AlZnFe2Co4 (P4/mmm)

This crystal was built from BeFeCo2 (P4/mmm; itself made from CoFe by substitution) by replacing Be by Al, then making a 1 + 1 superlattice of Al and Zn (001) planes.

The geometry is from PBEsol (VASP, 450 eV cutoff) under symmetry constraints. Single-point runs followed with all-electron LDA (FLEUR). Values from the machine-learned potential SevenNet-0 follow a separate relaxation.

Computing times, on virtual CPUs of a shared server
Method | k-points | One run
PBEsol (VASP) | 10×10×7 | not given
LDA (FLEUR) | 10×10×7 | 7.1 min on 8 CPUs
SevenNet-0 | n/a | under 1 s on 1 CPU
One run is the wall time to compute the 8-atom cell from scratch, at fixed geometry with those k-points, plus any analysis of its bands, orbitals and charges, which differs between methods.

The density of states is a broadened average over interpolated bands, and can be 20% or more from the value at the Fermi level itself. Bulk AlZnFe2Co4 (1 + 1 superlattice) was computed with parallel spins. At its relaxed geometry under PBEsol, one antiparallel start ends about 50 meV per magnetic atom higher, and no other order was tried.

The crystal is tetragonal (P4/mmm). Its primitive cell in POSCAR format:
AlZnFe2Co4
1.0
3.9492 0 0
0 3.9492 0
0 0 5.6744
Zn Al Fe Co
1 1 2 4
Direct
0.5 0.5 0
0.5 0.5 0.5
0 0 0
0 0 0.5
0.5 0 0.2528
0.5 0 0.7472
0 0.5 0.2528
0 0.5 0.7472

Property | PBEsol | SevenNet-0 | LDA
Formation energy (eV/atom) | −0.164 | −0.172 | n/a
Spin moment per atom (μB) | 1.15 | n/a | 1.12
Volume per atom (Å³) | 11.06 | 11.74 | n/a
Bulk modulus (GPa) | n/a | 185 | n/a
Density of states within 0.4 eV of E_F (states/eV per atom) | 0.66 | n/a | 0.76

It has no band gap in PBEsol, and the states at the Fermi level are mainly Co d. LDA in the program GPAW has no result, as it didn't converge within the allowed steps.

At 0 K, SevenNet-0 finds no imaginary vibration in a supercell of 64 atoms.